Relaxed structures: VO2

The outermost plane of O on both faces of a (100) film of VO2 was replaced by S or Se. The film has 12 atoms in its cell. They relaxed, at the in-plane lattice that an earlier step gave it.

A (100) film of VO2, about 9 Å thick, spin-polarized, relaxed in PBEsol:
12
Lattice="4.536 0 0 0 2.8021 0 0 0 21.6277" pbc="T T F"
O 3.935 0 6.438
V 4.374 1.401 7.48
O 0.991 0 8.187
O 3.188 1.401 8.757
V 2.155 0 9.698
O 1.233 1.401 10.548
O 3.501 0 11.08
V 4.423 1.401 11.93
O 0.92 0 12.871
O 3.259 1.401 13.441
V 2.106 0 14.148
O 1.667 1.401 15.19

A (100) film of VO2, about 9 Å thick, with S for the outermost O, spin-polarized, relaxed in PBEsol:
12
Lattice="4.536 0 0 0 2.8021 0 0 0 21.7527" pbc="T T F"
S 3.778 0 5.967
V 4.447 1.401 7.589
O 1.031 0 8.211
O 3.209 1.401 8.824
V 2.178 0 9.768
O 1.232 1.401 10.6
O 3.5 0 11.153
V 4.447 1.401 11.985
O 0.941 0 12.929
O 3.299 1.401 13.541
V 2.179 0 14.164
S 1.51 1.401 15.786

A (100) film of VO2, about 9 Å thick, with Se for the outermost O, spin-polarized, relaxed in PBEsol:
12
Lattice="4.536 0 0 0 2.8021 0 0 0 21.7527" pbc="T T F"
Se 3.699 0 5.77
V 4.465 1.401 7.584
O 1.025 0 8.225
O 3.221 1.401 8.798
V 2.205 0 9.775
O 1.262 1.401 10.61
O 3.53 0 11.142
V 4.473 1.401 11.978
O 0.953 0 12.955
O 3.293 1.401 13.528
V 2.197 0 14.168
Se 1.431 1.401 15.982
